Relaxed structures: BaSrTi2O6

In BaSrTi2O6, a fraction x of the Ti atoms was replaced by Hf. Every composition used one cell of 10 atoms with 2 of these sites, and the atoms and the lattice relaxed.

BaSrTi2O6 (P4mm), relaxed in PBE:
{"group": "P4mm", "cell": {"a": 5.603, "c": 4.072}, "sites": [["Ba", "1b", 0.5, 0.5, 0.4165], ["O", "2c", 0, 0.5, 0.4494], ["O", "4d", 0.2469, 0.2469, 0.9414], ["Sr", "1a", 0, 0, 0.399], ["Ti", "2c", 0, 0.5, 0.8999]]}

BaSrTi2O6 (P4mm), relaxed in r2SCAN:
{"group": "P4mm", "cell": {"a": 5.578, "c": 3.996}, "sites": [["Ba", "1b", 0.5, 0.5, 0.4208], ["O", "2c", 0, 0.5, 0.4429], ["O", "4d", 0.2464, 0.2464, 0.9372], ["Sr", "1a", 0, 0, 0.4115], ["Ti", "2c", 0, 0.5, 0.9066]]}

BaSrHfTiO6 (Pmm2), relaxed in PBE:
{"group": "Pmm2", "cell": {"a": 5.735, "b": 5.74, "c": 4.179}, "sites": [["Ba", "1d", 0.5, 0.5, 0.4158], ["Hf", "1b", 0, 0.5, 0.9243], ["O", "1b", 0, 0.5, 0.4322], ["O", "1c", 0.5, 0, 0.4569], ["O", "4i", 0.2547, 0.2402, 0.9439], ["Sr", "1a", 0, 0, 0.3866], ["Ti", "1c", 0.5, 0, 0.8887]]}

BaSrHfTiO6 (Pmm2), relaxed in r2SCAN:
{"group": "Pmm2", "cell": {"a": 5.7, "b": 5.704, "c": 4.127}, "sites": [["Ba", "1d", 0.5, 0.5, 0.4192], ["Hf", "1b", 0, 0.5, 0.9262], ["O", "1b", 0, 0.5, 0.4313], ["O", "1c", 0.5, 0, 0.4524], ["O", "4i", 0.2542, 0.2398, 0.94], ["Sr", "1a", 0, 0, 0.3995], ["Ti", "1c", 0.5, 0, 0.8913]]}

BaSrHf2O6 (P4/mmm), unstable to distortion according to a learned potential, relaxed in PBE:
{"group": "P4/mmm", "cell": {"a": 5.91, "c": 4.177}, "sites": [["Ba", "1c", 0.5, 0.5, 0], ["Hf", "2e", 0, 0.5, 0.5], ["O", "2f", 0, 0.5, 0], ["O", "4k", 0.2473, 0.2473, 0.5], ["Sr", "1a", 0, 0, 0]]}
